Relaxed structures: V2O2Se

Hydrostatic pressure was applied to V2O2Se. The atoms and the lattice relaxed at each pressure.

V2O2Se (I41md), at 1.5 GPa, spin-polarized, relaxed in PBEsol (VASP):
{"group": "I4_1md", "cell": {"a": 5.581, "c": 8.905}, "sites": [["O", "8b", 0, 0.2738, 0.8871], ["Se", "4a", 0, 0, 0.212], ["V", "8b", 0, 0.243, 0.6777]]}

V2O2Se (I41md), at 3 GPa, spin-polarized, relaxed in PBEsol (VASP):
{"group": "I4_1md", "cell": {"a": 5.513, "c": 8.751}, "sites": [["O", "8b", 0, 0.2737, 0.891], ["Se", "4a", 0, 0, 0.2048], ["V", "8b", 0, 0.2478, 0.6774]]}

V2O2Se (I41md), at 3 GPa, spin-polarized, relaxed in rSCAN (VASP) (doubtful):
{"group": "I4_1md", "cell": {"a": 5.684, "c": 9.137}, "sites": [["O", "8b", 0, 0.2788, 0.8812], ["Se", "4a", 0, 0, 0.2205], ["V", "8b", 0, 0.2415, 0.6794]]}

V2O2Se (I41md), at 4.5 GPa, spin-polarized, relaxed in PBEsol (VASP):
{"group": "I4_1md", "cell": {"a": 5.365, "c": 8.714}, "sites": [["O", "8b", 0, 0.2669, 0.8941], ["Se", "4a", 0, 0, 0.1959], ["V", "8b", 0, 0.257, 0.6788]]}

V2O2Se (I41md), at 4.5 GPa, spin-polarized, relaxed in rSCAN (VASP) (doubtful):
{"group": "I4_1md", "cell": {"a": 5.617, "c": 9.088}, "sites": [["O", "8b", 0, 0.2757, 0.8827], ["Se", "4a", 0, 0, 0.2173], ["V", "8b", 0, 0.2431, 0.6795]]}
